Computed properties of HfCuNi (I4mm)

HfCuNi was modelled from HfPdNi (I4mm) by replacing Pd by Cu.

The geometry is from r2SCAN (our DFT code, 500 eV cutoff) under symmetry constraints. Values from PBEsol (our DFT code) follow a separate relaxation.

Computing times, on virtual CPUs of a shared AMD EPYC server
Method | k-points | One run
r2SCAN (our DFT code) | 12×12×12 | 57 s on 1 CPU
PBEsol (our DFT code) | 12×12×12 | 33 s on 1 CPU
r2SCAN+rVV10 (our DFT code) | 12×12×12 | 28 s on 1 CPU
HSE06 (our DFT code) | 10×10×10 | 41 s on 4 CPUs
M06-SX (VASP) | 10×10×10 | not given
One run is the wall time to compute the 3-atom cell from scratch, at fixed geometry with those k-points, plus any analysis of its bands, orbitals and charges, which differs between methods. M06-SX (VASP) takes its exact exchange from every second k-point along each axis.

The properties listed below are for a state with no moment on Ni. The plasma energy is the unscreened one, from the bands' slopes on the Fermi surface, which was sampled on a fine grid of its own, and not on the k-mesh. It is not the plasmon's energy, which is shifted by transitions between bands. Among metals that have been measured, Drude fits to optical data mostly come within 10% of such values for simple and noble metals. They are up to about 40% lower for transition metals and their compounds, and lower still for strongly correlated ones. The mean over directions is a root mean square. Spin-orbit coupling can matter with Hf: in tests on metals with 5d elements, it lowered the plasma energy by 5% typically and 17% at most. The resistivity is only the part that phonons cause in a perfect, ordered crystal, by the Boltzmann equation with harmonic phonons and no thermal expansion. In tests, half of 74 compounds measured 1.1 to 2 times r2SCAN's value, or 1.2 to 2.1 times PBEsol's, in part from their defects. A quarter measured more, carbides often several times as much, and a few about a third less than was computed. Spin-orbit coupling is left out, and can matter with Hf: in tests with Ta, W, Re, Ir and Pt, leaving it out put the resistivity 4 to 36% low. The mean over directions is the inverse of the mean conductivity, and is near a polycrystal's value.

The crystal is tetragonal (I4mm). Its primitive cell in JSON:
{"lattice_angstrom": [[0.0, -3.2603, 0.0], [-3.2603, 0.0, 0.0], [1.6302, -1.6302, -4.0528]], "species": ["Ni", "Cu", "Hf"], "fractional": [[0.3406, 0.6594, 0.3188], [0.6785, 0.3215, 0.6429], [0.0026, 0.9974, 0.9949]]}

Formation energy (eV/atom): r2SCAN gives −0.331, PBEsol gives −0.350
Volume per atom (Å³): r2SCAN gives 14.36, PBEsol gives 14.15
Resistivity from phonons at 300 K (mean over directions), in μΩ cm: r2SCAN gives 17.1, PBEsol gives 16.3
Drude plasma energy (mean over directions), in eV: r2SCAN gives 4.42, PBEsol gives 4.41

It has no band gap in r2SCAN. It has none in HSE06 or M06-SX either.

At 0 K, r2SCAN finds no imaginary vibration in a supercell of 192 atoms.